Relaxed structures: Ta2SbVO10

Hydrostatic pressure was applied to Ta2SbVO10. The atoms and the lattice relaxed at each pressure.

Ta2SbVO10 (Pm), at 5 GPa, relaxed in LDA (VASP):
{"group": "Pm", "cell": {"a": 6.063, "b": 3.676, "c": 7.066, "beta": 94.34}, "sites": [["O", "1a", 0.098, 0, 0.5035], ["O", "1a", 0.2575, 0, 0.173], ["O", "1a", 0.3576, 0, 0.7761], ["O", "1a", 0.666, 0, 0.2968], ["O", "1a", 0.7277, 0, 0.6505], ["O", "1a", 0.8535, 0, 0.0055], ["O", "1b", 0.0608, 0.5, 0.8291], ["O", "1b", 0.4049, 0.5, 0.4551], ["O", "1b", 0.5357, 0.5, 0.9843], ["O", "1b", 0.9732, 0.5, 0.2626], ["Sb", "1a", 0.5304, 0, 0.0312], ["Ta", "1a", 0.0164, 0, 0.7706], ["Ta", "1a", 0.4534, 0, 0.5046], ["V", "1a", 0.9906, 0, 0.257]]}

Ta2SbVO10 (Pm), at 10 GPa, relaxed in LDA (VASP):
{"group": "Pm", "cell": {"a": 6.032, "b": 3.644, "c": 7.007, "beta": 94.47}, "sites": [["O", "1a", 0.0963, 0, 0.5044], ["O", "1a", 0.2576, 0, 0.1723], ["O", "1a", 0.3572, 0, 0.7751], ["O", "1a", 0.6667, 0, 0.2975], ["O", "1a", 0.7271, 0, 0.6516], ["O", "1a", 0.8528, 0, 0.0064], ["O", "1b", 0.0655, 0.5, 0.8362], ["O", "1b", 0.4013, 0.5, 0.4497], ["O", "1b", 0.5426, 0.5, 0.9787], ["O", "1b", 0.9721, 0.5, 0.2633], ["Sb", "1a", 0.5293, 0, 0.0309], ["Ta", "1a", 0.0168, 0, 0.7729], ["Ta", "1a", 0.4518, 0, 0.5039], ["V", "1a", 0.989, 0, 0.2571]]}

Ta2SbVO10 (Pm), at 20 GPa, relaxed in LDA (VASP):
{"group": "Pm", "cell": {"a": 5.98, "b": 3.584, "c": 6.909, "beta": 94.65}, "sites": [["O", "1a", 0.0942, 0, 0.5063], ["O", "1a", 0.2557, 0, 0.1693], ["O", "1a", 0.3567, 0, 0.7736], ["O", "1a", 0.6668, 0, 0.2985], ["O", "1a", 0.7265, 0, 0.6533], ["O", "1a", 0.8514, 0, 0.0079], ["O", "1b", 0.0745, 0.5, 0.8489], ["O", "1b", 0.3957, 0.5, 0.4393], ["O", "1b", 0.5538, 0.5, 0.9693], ["O", "1b", 0.9691, 0.5, 0.2658], ["Sb", "1a", 0.5274, 0, 0.0305], ["Ta", "1a", 0.0179, 0, 0.7767], ["Ta", "1a", 0.4496, 0, 0.5033], ["V", "1a", 0.9865, 0, 0.2574]]}
